Relaxed structures: Pd9Al2Bi

In Pd9Al2Bi, one Bi atom in 4 was replaced by Cd or Sn. All runs used one cell of 48 atoms, in which the atoms and the lattice relaxed.

Pd9Al2Bi (P4/mmm), relaxed in HSEsol (doubtful: the result may have an error that comes from the set-up or the analysis):
{"group": "P4/mmm", "cell": {"a": 3.927, "c": 11.604}, "sites": [["Al", "2h", 0.5, 0.5, 0.3435], ["Bi", "1c", 0.5, 0.5, 0], ["Pd", "1a", 0, 0, 0], ["Pd", "2e", 0, 0.5, 0.5], ["Pd", "2g", 0, 0, 0.3386], ["Pd", "4i", 0, 0.5, 0.1797]]}

Cd substituting for Bi in Pd9Al2Bi (P4/mmm), 1 in 4, relaxed in r2SCAN (doubtful: the result may have an error that comes from the set-up or the analysis):
{"group": "I4/mmm", "cell": {"a": 7.957, "c": 23.279}, "sites": [["Al", "4e", 0, 0, 0.1701], ["Al", "4e", 0, 0, 0.3293], ["Al", "8g", 0, 0.5, 0.1696], ["Bi", "2b", 0, 0, 0.5], ["Bi", "4c", 0, 0.5, 0], ["Cd", "2a", 0, 0, 0], ["Pd", "8h", 0.241, 0.241, 0.5], ["Pd", "16m", 0.2242, 0.2242, 0.1706], ["Pd", "16n", 0, 0.2487, 0.4013], ["Pd", "16n", 0, 0.2522, 0.0843], ["Pd", "16n", 0, 0.2527, 0.2599]]}

Cd substituting for Bi in Pd9Al2Bi (P4/mmm), 1 in 4, relaxed in PBEsol (doubtful: the result may have an error that comes from the set-up or the analysis):
{"group": "I4/mmm", "cell": {"a": 7.878, "c": 23.234}, "sites": [["Al", "4e", 0, 0, 0.1707], ["Al", "4e", 0, 0, 0.3292], ["Al", "8g", 0, 0.5, 0.1699], ["Bi", "2a", 0, 0, 0], ["Bi", "4c", 0, 0.5, 0], ["Cd", "2b", 0, 0, 0.5], ["Pd", "8h", 0.2453, 0.2453, 0], ["Pd", "16m", 0.2337, 0.2337, 0.3301], ["Pd", "16n", 0, 0.249, 0.0951], ["Pd", "16n", 0, 0.2501, 0.4139], ["Pd", "16n", 0, 0.2512, 0.244]]}

Cd substituting for Bi in Pd9Al2Bi (P4/mmm), 1 in 4, relaxed in HSE06 (doubtful: the result may have an error that comes from the set-up or the analysis):
{"group": "I4/mmm", "cell": {"a": 7.965, "c": 23.245}, "sites": [["Al", "4e", 0, 0, 0.1704], ["Al", "4e", 0, 0, 0.3303], ["Al", "8g", 0, 0.5, 0.1694], ["Bi", "2a", 0, 0, 0], ["Bi", "4c", 0, 0.5, 0], ["Cd", "2b", 0, 0, 0.5], ["Pd", "8h", 0.2371, 0.2371, 0], ["Pd", "16m", 0.2199, 0.2199, 0.3294], ["Pd", "16n", 0, 0.2491, 0.0995], ["Pd", "16n", 0, 0.2535, 0.2383], ["Pd", "16n", 0, 0.2542, 0.4172]]}

Sn substituting for Bi in Pd9Al2Bi (P4/mmm), 1 in 4, relaxed in r2SCAN (doubtful: the result may have an error that comes from the set-up or the analysis):
{"group": "I4/mmm", "cell": {"a": 7.958, "c": 23.291}, "sites": [["Al", "4e", 0, 0, 0.1707], ["Al", "4e", 0, 0, 0.3261], ["Al", "8g", 0, 0.5, 0.1699], ["Bi", "2a", 0, 0, 0], ["Bi", "4c", 0, 0.5, 0], ["Pd", "8h", 0.2412, 0.2412, 0], ["Pd", "16m", 0.225, 0.225, 0.3298], ["Pd", "16n", 0, 0.2494, 0.4164], ["Pd", "16n", 0, 0.25, 0.0981], ["Pd", "16n", 0, 0.2526, 0.2405], ["Sn", "2b", 0, 0, 0.5]]}

Sn substituting for Bi in Pd9Al2Bi (P4/mmm), 1 in 4, relaxed in PBEsol (doubtful: the result may have an error that comes from the set-up or the analysis):
{"group": "I4/mmm", "cell": {"a": 7.874, "c": 23.259}, "sites": [["Al", "4e", 0, 0, 0.1726], ["Al", "4e", 0, 0, 0.3293], ["Al", "8g", 0, 0.5, 0.1703], ["Bi", "2b", 0, 0, 0.5], ["Bi", "4c", 0, 0.5, 0], ["Pd", "8h", 0.2461, 0.2461, 0.5], ["Pd", "16m", 0.2343, 0.2343, 0.1696], ["Pd", "16n", 0, 0.2485, 0.0856], ["Pd", "16n", 0, 0.2497, 0.4054], ["Pd", "16n", 0, 0.2513, 0.2558], ["Sn", "2a", 0, 0, 0]]}

Sn substituting for Bi in Pd9Al2Bi (P4/mmm), 1 in 4, relaxed in HSE06 (doubtful: the result may have an error that comes from the set-up or the analysis):
{"group": "I4/mmm", "cell": {"a": 7.955, "c": 23.29}, "sites": [["Al", "4e", 0, 0, 0.1702], ["Al", "4e", 0, 0, 0.3259], ["Al", "8g", 0, 0.5, 0.1698], ["Bi", "2a", 0, 0, 0], ["Bi", "4c", 0, 0.5, 0], ["Pd", "8h", 0.2371, 0.2371, 0], ["Pd", "16m", 0.2203, 0.2203, 0.33], ["Pd", "16n", 0, 0.2501, 0.4184], ["Pd", "16n", 0, 0.2508, 0.0988], ["Pd", "16n", 0, 0.2532, 0.2387], ["Sn", "2b", 0, 0, 0.5]]}

Sn substituting for Bi in Pd9Al2Bi (P4/mmm), 1 in 4, relaxed in HSEsol (doubtful: the result may have an error that comes from the set-up or the analysis):
{"group": "I4/mmm", "cell": {"a": 7.873, "c": 23.065}, "sites": [["Al", "4e", 0, 0, 0.1702], ["Al", "4e", 0, 0, 0.3267], ["Al", "8g", 0, 0.5, 0.1699], ["Bi", "2a", 0, 0, 0], ["Bi", "4c", 0, 0.5, 0], ["Pd", "8h", 0.2381, 0.2381, 0], ["Pd", "16m", 0.2232, 0.2232, 0.3302], ["Pd", "16n", 0, 0.2498, 0.418], ["Pd", "16n", 0, 0.2506, 0.0977], ["Pd", "16n", 0, 0.2526, 0.2398], ["Sn", "2b", 0, 0, 0.5]]}
